Sr3CaMg2 (P4/mmm)

This crystal was built from Ba3CaMg2 (P4/mmm) by replacing Ba by Sr.

We optimised the atoms and lattice with plane-wave r2SCAN in our DFT code, keeping the symmetry. For comparison we relaxed it with PBEsol (our DFT code).

Computing times, on virtual CPUs of a shared AMD EPYC server
Method | k-points | One run
r2SCAN (our DFT code) | 9×9×3 | 46 s on 1 CPU
PBEsol (our DFT code) | 9×9×3 | 24 s on 1 CPU
SCAN (GPAW) | 9×9×3 | not given
HSE06 (our DFT code) | 7×7×3 | 44 s on 4 CPUs
HISS+SOC (our DFT code) | 7×7×3 | 1.9 min on 12 CPUs
One run is the wall time to compute the 6-atom cell from scratch, at fixed geometry with those k-points, plus any analysis of its bands, orbitals and charges, which differs between methods.

The plasma energy is the unscreened one, from the bands' slopes on the Fermi surface, which was sampled on a fine grid of its own, and not on the k-mesh. It is not the plasmon's energy, which is shifted by transitions between bands. Among metals that have been measured, Drude fits to optical data mostly come within 10% of such values for simple and noble metals. They are up to about 40% lower for transition metals and their compounds, and lower still for strongly correlated ones. The mean over directions is a root mean square. The resistivity is only the part that phonons cause in a perfect, ordered crystal, by the Boltzmann equation with harmonic phonons and no thermal expansion. In tests, half of 74 compounds measured 1.1 to 2 times r2SCAN's value, or 1.2 to 2.1 times PBEsol's, in part from their defects. A quarter measured more, carbides often several times as much, and a few about a third less than was computed. The mean over directions is the inverse of the mean conductivity, and is near a polycrystal's value.

The crystal is tetragonal (P4/mmm). Its primitive cell in extended XYZ format, in Å:
6
Lattice="4.1864 0 0 0 4.1864 0 0 0 14.1258" pbc="T T T"
Mg 2.093 2.093 2.128
Mg 2.093 2.093 11.998
Ca 2.093 2.093 7.063
Sr 0 0 0
Sr 0 0 4.206
Sr 0 0 9.92

At 0 K, r2SCAN finds no imaginary vibration in a supercell of 108 atoms.

Method | Formation energy (eV/atom) | Volume per atom (Å³) | Resistivity from phonons at 300 K (mean over directions), in μΩ cm | Drude plasma energy (mean over directions), in eV
r2SCAN | −0.030 | 41.26 | 23.5 | 3.62
PBEsol | −0.037 | 38.94 | 32.9 | 3.06

It has no band gap in r2SCAN. It has none in HSE06 or HISS+SOC either.